Relaxed structures: MnPdGe

Films of MnPdGe with (10-10) faces were cut to different thicknesses. Each has the bulk's composition, and bare surfaces. The in-plane lattice was held at the bulk's, and all atoms relaxed.

The (10-10) surface of MnPdGe (P-62m), 4.1 Å film, spin-polarized, relaxed in PBEsol:
6
Lattice="2.9949 0 0 0 7.0223 0 0 0 15.5178" pbc="T T F"
Ge 0 3.476 6.593
Pd 0 6.065 6.631
Mn 1.497 1.284 7.06
Mn 1.497 4.795 8.458
Pd 0 2.554 8.887
Ge 0 6.988 8.925

The (10-10) surface of MnPdGe (P-62m), 10.1 Å film, spin-polarized, relaxed in PBEsol:
15
Lattice="2.9949 0 0 0 7.0223 0 0 0 21.6073" pbc="T T F"
Ge 0 3.458 6.636
Pd 0 5.999 6.624
Mn 1.497 1.322 7.051
Mn 1.497 4.804 8.481
Ge 0 0.035 8.809
Pd 0 2.521 9.021
Mn 1.497 0.877 10.804
Ge 1.497 3.512 10.804
Pd 0 5.562 10.804
Pd 0 2.521 12.586
Ge 0 0.035 12.798
Mn 1.497 4.804 13.127
Mn 1.497 1.322 14.556
Ge 0 3.458 14.972
Pd 0 5.999 14.983

The (10-10) surface of MnPdGe (P-62m), 16.2 Å film, spin-polarized, relaxed in PBEsol:
24
Lattice="2.9949 0 0 0 7.0223 0 0 0 27.6969" pbc="T T F"
Ge 0 3.459 6.646
Pd 0 5.999 6.629
Mn 1.497 1.33 7.063
Mn 1.497 4.799 8.483
Ge 0 0.045 8.806
Pd 0 2.529 9.039
Mn 1.497 0.87 10.803
Ge 1.497 3.514 10.825
Pd 0 5.568 10.791
Pd 0 2.469 12.596
Ge 0 7.011 12.831
Mn 1.497 4.83 13.094
Mn 1.497 1.319 14.603
Ge 0 3.499 14.865
Pd 0 5.98 15.101
Ge 1.497 0.003 16.872
Pd 0 2.057 16.906
Mn 1.497 4.382 16.894
Pd 0 6.041 18.658
Ge 0 3.556 18.891
Mn 1.497 1.288 19.214
Mn 1.497 4.841 20.634
Pd 0 2.488 21.067
Ge 0 6.97 21.051
